Relaxed structures: Sc2S3

In Sc2S3, every Sc atom was replaced by Ga or Y. Each began in the structure of Sc2S3, and the atoms and the lattice relaxed within its symmetry.

Ga2S3 (Fddd), unstable to distortion according to a learned potential, relaxed in r2SCAN:
{"group": "Fddd", "origin": 2, "cell": {"a": 7.057, "b": 10.079, "c": 21.527}, "sites": [["Ga", "16g", 0.125, 0.125, 0.3776], ["Ga", "16g", 0.125, 0.125, 0.5518], ["S", "16e", 0.1214, 0.375, 0.375], ["S", "32h", 0.1219, 0.3585, 0.7041]]}

Ga2S3 (Fddd), unstable to distortion according to a learned potential, relaxed in PBEsol:
{"group": "Fddd", "origin": 2, "cell": {"a": 7.01, "b": 10.037, "c": 21.27}, "sites": [["Ga", "16g", 0.125, 0.125, 0.0508], ["Ga", "16g", 0.125, 0.125, 0.3723], ["S", "16e", 0.1199, 0.375, 0.875], ["S", "32h", 0.1221, 0.3598, 0.205]]}
